Magnetic moments of TmGdFe2Ni8 (Pmm2)

The starting structure is Materials Project mp-1224982.

Method
VASP relaxed the atoms and the lattice in PBE+U, with PBE PAW potentials (Fe_pv, Ni_pv, Gd, Tm_3), a 520 eV cutoff, Gaussian smearing of 0.1 eV, U = 6 eV on Gd f and 7×6×3 k-points along the computed cell's own vectors. The spins are collinear and spin–orbit coupling is left out, so no moment has an orbital part. An atom's moment is the part within a sphere round it, so the atoms' moments needn't add up to the cell's. In a test, such moments on V to Ni lay typically 0.2 to 0.4 μB from measured ordered moments. In a test, a search of spin orders like the one below ended with antiparallel spins for three in four known antiferromagnets, and with parallel ones for seven in eight ferromagnets.

Computing times, on virtual CPUs of a shared Intel Xeon server
Method | k-points | Work | Runs | Total CPU time
PBE+U (VASP) | 7×6×3 | 1 cell of 12 atoms, relaxed | 4 | 4.1 h
A total includes any relaxation, mostly from another method's geometry, and further runs for band edges, spin states, other properties or references, whose cells and meshes can differ.

The 4f electrons of Tm are frozen in the core, as in Tm³⁺, so no computed moment includes theirs. By Hund's rules the free ion has 7 μB, from spin and orbit together, and a crystal's field can lower that. The PBE+U formation energy is against the pure elements, each relaxed by the same method, and has no fitted corrections. In a test on known compounds, such values lay typically 0.05 eV per atom from measured enthalpies, and over 0.18 in one case of ten. It doesn't show whether the crystal is stable against other compounds.

Results
Net spin moment of the 12-atom cell, without the 4f electrons of Tm: PBE+U gives 1.14 μB
Formation energy: PBE+U gives −0.245 eV/atom
Volume: PBE+U gives 13.79 Å³ per atom

In PBE+U the state given has antiparallel spins that don't cancel, and no gap or one of under 0.1 eV. Its spins started with sizes of 3 μB on Fe, 1.5 μB on Ni and 7 μB on Gd. The crystal was first relaxed from a start with the spin of Gd opposed to those of the 3d metals, and two other patterns of signs were then tried at that geometry. The first state is the one given. The nearest other had parallel spins, with a net moment of 15.24 μB for this cell, and lay 7 meV per atom of Fe, Gd or Ni above it. So small a difference leaves the true order open. The relaxation kept the symmetry of the atoms and their starting spins. Any distortions of under 0.02 Å were then averaged out.

Structure
The crystal is orthorhombic, Pmm2 (No. 25), with a = 3.926 Å, b = 4.935 Å, c = 8.540 Å. These and the sites are of the conventional cell, and the computed one has 12 atoms.

Element | Site | Position | Spin moment in PBE+U, without the 4f electrons of Tm (μB)
Fe | 1b | 0, 1/2, 0.3359 | 2.65
Fe | 1a | 0, 0, 0.8306 | 2.65
Ni | 1a | 0, 0, 0.1704 | 0.32
Ni | 1b | 0, 1/2, 0.6630 | 0.31
Ni | 1d | 1/2, 1/2, 0.5004 | 0.49
Ni | 1c | 1/2, 0, 0.0006 | 0.50
Ni | 2h | 1/2, 0.2474, 0.2528 | 0.50
Ni | 2h | 1/2, 0.2489, 0.7468 | 0.50
Gd | 1b | 0, 1/2, 0.0001 | −6.96
Tm | 1a | 0, 0, 0.4998 | −0.14